Relaxed structures: NiTiO3

A uniaxial stress strained NiTiO3 along [0001]. Positive strain is tensile. The atoms and the rest of the lattice relaxed, so that the only stress is the imposed one.

NiTiO3 (R-3), spin-polarized, not the ground state, relaxed in B3LYP:
{"group": "R-3", "cell": {"a": 5.063, "c": 13.939}, "sites": [["Ni", "6c", 0, 0, 0.1499], ["O", "18f", 0.0167, 0.6485, 0.9204], ["Ti", "6c", 0, 0, 0.3568]]}

NiTiO3 (R-3), -0.5% uniaxial strain along [0001], spin-polarized, not the ground state, relaxed in HSE06:
{"group": "R-3", "cell": {"a": 5.029, "c": 13.715}, "sites": [["Ni", "6c", 0, 0, 0.1496], ["O", "18f", 0.0174, 0.3152, 0.2536], ["Ti", "6c", 0, 0, 0.356]]}

NiTiO3 (R-3), -0.5% uniaxial strain along [0001], spin-polarized, not the ground state, relaxed in PBEsol:
{"group": "R-3", "cell": {"a": 5.009, "c": 13.484}, "sites": [["Ni", "6c", 0, 0, 0.1515], ["O", "18f", 0.0107, 0.3134, 0.2519], ["Ti", "6c", 0, 0, 0.356]]}

NiTiO3 (R-3), -0.5% uniaxial strain along [0001], spin-polarized, not the ground state, relaxed in r2SCAN:
{"group": "R-3", "cell": {"a": 5.031, "c": 13.657}, "sites": [["Ni", "6c", 0, 0, 0.1504], ["O", "18f", 0.0141, 0.6998, 0.2527], ["Ti", "6c", 0, 0, 0.3567]]}

NiTiO3 (R-3), -0.5% uniaxial strain along [0001], spin-polarized, not the ground state, relaxed in r2SCAN+rVV10:
{"group": "R-3", "cell": {"a": 5.02, "c": 13.598}, "sites": [["Ni", "6c", 0, 0, 0.1502], ["O", "18f", 0.0135, 0.6995, 0.2525], ["Ti", "6c", 0, 0, 0.3566]]}

NiTiO3 (R-3), -0.5% uniaxial strain along [0001], spin-polarized, not the ground state, relaxed in B3LYP:
{"group": "R-3", "cell": {"a": 5.068, "c": 13.867}, "sites": [["Ni", "6c", 0, 0, 0.1496], ["O", "18f", 0.0168, 0.6485, 0.9203], ["Ti", "6c", 0, 0, 0.3568]]}

NiTiO3 (R-3), -1% uniaxial strain along [0001], spin-polarized, not the ground state, relaxed in r2SCAN+rVV10:
{"group": "R-3", "cell": {"a": 5.026, "c": 13.529}, "sites": [["Ni", "6c", 0, 0, 0.1499], ["O", "18f", 0.0135, 0.3139, 0.2525], ["Ti", "6c", 0, 0, 0.3567]]}

NiTiO3 (R-3), -1% uniaxial strain along [0001], spin-polarized, not the ground state, relaxed in B3LYP:
{"group": "R-3", "cell": {"a": 5.074, "c": 13.798}, "sites": [["Ni", "6c", 0, 0, 0.1493], ["O", "18f", 0.0169, 0.3684, 0.9202], ["Ti", "6c", 0, 0, 0.3568]]}

NiTiO3 (R-3), -1.5% uniaxial strain along [0001], spin-polarized, not the ground state, relaxed in HSE06:
{"group": "R-3", "cell": {"a": 5.04, "c": 13.578}, "sites": [["Ni", "6c", 0, 0, 0.149], ["O", "18f", 0.0174, 0.315, 0.2534], ["Ti", "6c", 0, 0, 0.3562]]}

NiTiO3 (R-3), -1.5% uniaxial strain along [0001], spin-polarized, not the ground state, relaxed in PBEsol:
{"group": "R-3", "cell": {"a": 5.022, "c": 13.348}, "sites": [["Ni", "6c", 0, 0, 0.151], ["O", "18f", 0.0107, 0.3133, 0.2517], ["Ti", "6c", 0, 0, 0.3561]]}

NiTiO3 (R-3), -1.5% uniaxial strain along [0001], spin-polarized, not the ground state, relaxed in r2SCAN:
{"group": "R-3", "cell": {"a": 5.043, "c": 13.519}, "sites": [["Ni", "6c", 0, 0, 0.1498], ["O", "18f", 0.0141, 0.3141, 0.2525], ["Ti", "6c", 0, 0, 0.3568]]}

NiTiO3 (R-3), -1.5% uniaxial strain along [0001], spin-polarized, not the ground state, relaxed in r2SCAN+rVV10:
{"group": "R-3", "cell": {"a": 5.033, "c": 13.461}, "sites": [["Ni", "6c", 0, 0, 0.1496], ["O", "18f", 0.0135, 0.6997, 0.2524], ["Ti", "6c", 0, 0, 0.3567]]}

NiTiO3 (R-3), -1.5% uniaxial strain along [0001], spin-polarized, not the ground state, relaxed in B3LYP:
{"group": "R-3", "cell": {"a": 5.08, "c": 13.728}, "sites": [["Ni", "6c", 0, 0, 0.149], ["O", "18f", 0.017, 0.3685, 0.9201], ["Ti", "6c", 0, 0, 0.3569]]}

NiTiO3 (R-3), -1.5% uniaxial strain along [0001], other dimensions held, spin-polarized, not the ground state, relaxed in HSE06:
{"group": "R-3", "cell": {"a": 5.023, "c": 13.578}, "sites": [["Ni", "6c", 0, 0, 0.1492], ["O", "18f", 0.0169, 0.3149, 0.2534], ["Ti", "6c", 0, 0, 0.3562]]}

NiTiO3 (R-3), -1.5% uniaxial strain along [0001], other dimensions held, spin-polarized, not the ground state, relaxed in PBEsol:
{"group": "R-3", "cell": {"a": 5.003, "c": 13.348}, "sites": [["Ni", "6c", 0, 0, 0.1511], ["O", "18f", 0.0101, 0.697, 0.2517], ["Ti", "6c", 0, 0, 0.356]]}

NiTiO3 (R-3), -1.5% uniaxial strain along [0001], other dimensions held, spin-polarized, not the ground state, relaxed in r2SCAN:
{"group": "R-3", "cell": {"a": 5.024, "c": 13.519}, "sites": [["Ni", "6c", 0, 0, 0.1499], ["O", "18f", 0.0135, 0.6996, 0.2525], ["Ti", "6c", 0, 0, 0.3567]]}

NiTiO3 (R-3), -1.5% uniaxial strain along [0001], other dimensions held, spin-polarized, not the ground state, relaxed in r2SCAN+rVV10:
{"group": "R-3", "cell": {"a": 5.014, "c": 13.461}, "sites": [["Ni", "6c", 0, 0, 0.1498], ["O", "18f", 0.013, 0.3137, 0.2523], ["Ti", "6c", 0, 0, 0.3567]]}

NiTiO3 (R-3), -1.5% uniaxial strain along [0001], other dimensions held, spin-polarized, not the ground state, relaxed in B3LYP:
{"group": "R-3", "cell": {"a": 5.063, "c": 13.728}, "sites": [["Ni", "6c", 0, 0, 0.1491], ["O", "18f", 0.0172, 0.3682, 0.9201], ["Ti", "6c", 0, 0, 0.3567]]}
